Relaxed structures: NbTi3C4

One point defect at a time was put into NbTi3C4: C vacancy (next to 3 Nb and 3 Ti); C vacancy (next to 6 Ti). The perfect cell has 32 atoms. Its lattice was held, and the atoms relaxed.

A neutral C vacancy (next to 3 Nb and 3 Ti) in NbTi3C4 (R-3m), 32-atom cell, relaxed in LDA (VASP):
{"group": "R3m", "cell": {"a": 6.105, "c": 29.785}, "sites": [["C", "3a", 0, 0, 0.1248], ["C", "3a", 0, 0, 0.624], ["C", "3a", 0, 0, 0.8744], ["C", "9b", 0.0003, 0.5002, 0.3768], ["C", "9b", 0.0007, 0.5003, 0.8742], ["C", "9b", 0.0025, 0.5012, 0.1249], ["C", "9b", 0.1671, 0.3341, 0.9568], ["Nb", "3a", 0, 0, 0.0008], ["Nb", "9b", 0.1703, 0.3406, 0.3319], ["Ti", "3a", 0, 0, 0.2486], ["Ti", "3a", 0, 0, 0.4993], ["Ti", "3a", 0, 0, 0.7513], ["Ti", "9b", 0.0024, 0.5012, 0.5008], ["Ti", "9b", 0.0109, 0.5055, 0.7529], ["Ti", "9b", 0.167, 0.3341, 0.5816]]}

A neutral C vacancy (next to 6 Ti) in NbTi3C4 (R-3m), 32-atom cell, relaxed in LDA (VASP):
{"group": "R3m", "cell": {"a": 6.105, "c": 29.785}, "sites": [["C", "3a", 0, 0, 0.3774], ["C", "3a", 0, 0, 0.6229], ["C", "3a", 0, 0, 0.8737], ["C", "9b", 0.0001, 0.5001, 0.1256], ["C", "9b", 0.0009, 0.5004, 0.6232], ["C", "9b", 0.0029, 0.5014, 0.8738], ["C", "9b", 0.1677, 0.3355, 0.7106], ["Nb", "3a", 0, 0, 0.001], ["Nb", "9b", 0.1672, 0.3343, 0.3328], ["Ti", "3a", 0, 0, 0.2475], ["Ti", "3a", 0, 0, 0.4995], ["Ti", "3a", 0, 0, 0.7522], ["Ti", "9b", 0.0027, 0.5014, 0.2495], ["Ti", "9b", 0.0122, 0.5061, 0.5016], ["Ti", "9b", 0.1729, 0.3458, 0.0831]]}
